Computed properties of TaTiN2 (Pmma)

This crystal was built from TaMoN2 (Pmma; itself made from MoN by substitution) by replacing Mo by Ti.

The geometry is from PBEsol (our DFT code, 420 eV cutoff) under symmetry constraints.

Computing times, on virtual CPUs of a shared AMD EPYC server
Method | k-points | One run
PBEsol (our DFT code) | 6×12×7 | 28 s on 1 CPU
r2SCAN (our DFT code) | 6×12×7 | 35 s on 1 CPU
mBEEF (VASP) | 6×12×7 | not given
HSE06 (our DFT code) | 5×10×6 | 62 s on 2 CPUs
HSE12+SOC (our DFT code) | 5×10×6 | 2.9 min on 8 CPUs
One run is the wall time to compute the 8-atom cell from scratch, at fixed geometry with those k-points, plus any analysis of its bands, orbitals and charges, which differs between methods.

The resistivity is only the part that phonons cause in a perfect, ordered crystal, by the Boltzmann equation with harmonic phonons and no thermal expansion. In tests, half of 74 compounds measured 1.1 to 2 times r2SCAN's value, or 1.2 to 2.1 times PBEsol's, in part from their defects. A quarter measured more, carbides often several times as much, and a few about a third less than was computed. Spin-orbit coupling is left out, and can matter with Ta: in tests with Ta, W, Re, Ir and Pt, leaving it out put the resistivity 4 to 36% low. The mean over directions is the inverse of the mean conductivity, and is near a polycrystal's value.

The crystal is orthorhombic, Pmma (No. 51), with a = 5.570 Å, b = 2.897 Å, c = 5.032 Å. Its sites are N 2f (1/4, 1/2, 0.171), 2e (1/4, 0, 0.665); Ti 2d (0, 1/2, 1/2); Ta 2a (0, 0, 0).

At 0 K, PBEsol finds no imaginary vibration in a supercell of 240 atoms, though r2SCAN in our DFT code finds an imaginary vibration in a supercell of 192 atoms, which may only come from too few k-points.

Method | Formation energy (eV/atom) | Volume per atom (Å³) | Resistivity from phonons at 300 K (mean over directions), in μΩ cm | Bulk modulus (GPa)
PBEsol | −1.359 | 10.15 | 20.4 | 311

It has no band gap in PBEsol, and the states at the Fermi level are mainly Ti d and Ta d. It has none in HSE06 or HSE12+SOC either.